Computed properties of SrPbTiSnO6 (R3m)

This crystal was modelled from Pb2ZrSnO6 (R3m; itself made from Pb2ZrTiO6 by substitution) by replacing Zr by Ti, then replacing 50% of the Pb by Sr in an ordered pattern.

We optimised the atoms and lattice with plane-wave PBE in VASP, keeping the symmetry. We then ran G0W0@PBEsol (VASP) and SCAN (GPAW) on the result. For comparison we relaxed it with the machine-learned potential MACE-MPA-0.

A machine-learned potential finds that this structure, once disturbed, distorts and gains at least 12 meV per atom. The G0W0@PBEsol gap is rough, as its k-mesh is coarse. Spin-orbit coupling is left out of the properties listed below, though the crystal holds Pb.

The crystal is trigonal, R3m (No. 160, hexagonal axes), with a = 5.702 Å, c = 14.069 Å. Its sites are O 9b (0.1617, 0.3234, 0.0764), 9b (0.5010, 0.0019, 0.2493); Ti 3a (0, 0, 0.9928); Sn 3a (0, 0, 0.4921); Sr 3a (0, 0, 0.2391); Pb 3a (0, 0, 0.7310). Ti has 6 O at 1.96 to 1.98 Å; Sn has 6 O at 2.05 to 2.09 Å.

Property | Method and value
Band gap (eV) | PBE gives 2.82, G0W0@PBEsol gives 3.95, SCAN gives 3.23
Formation energy (eV/atom) | PBE gives −2.254, MACE-MPA-0 gives −2.407
Volume per atom (Å³) | PBE gives 13.20, MACE-MPA-0 gives 13.17
Harmonic-mean electron mass (m_e) | PBE gives 0.831
Mean electronic permittivity | PBE gives 5.96

In PBE the gap is indirect; the valence edge is mainly O p; the conduction edge is mainly Ti d. Local-orbital PBE in the program CP2K disagrees on the harmonic-mean electron mass, giving 0.425 m_e.

At 0 K, PBE finds it unstable, with imaginary vibration at the zone centre (down to 125i cm⁻¹).

Computing times, on virtual CPUs of a shared server
Method | k-points | One run
PBE (VASP) | 5×5×5 | not given
SCAN (GPAW) | 5×5×5 | 16 min on 6 CPUs
HSE06 (VASP) | 3×3×3 | not given
G0W0@PBEsol (VASP) | 2×2×2 | not given
MACE-MPA-0 | n/a | under 1 s on 1 CPU
One run is the wall time to compute the 10-atom cell from scratch, at fixed geometry with those k-points, plus any analysis of its bands, orbitals and charges, which differs between methods.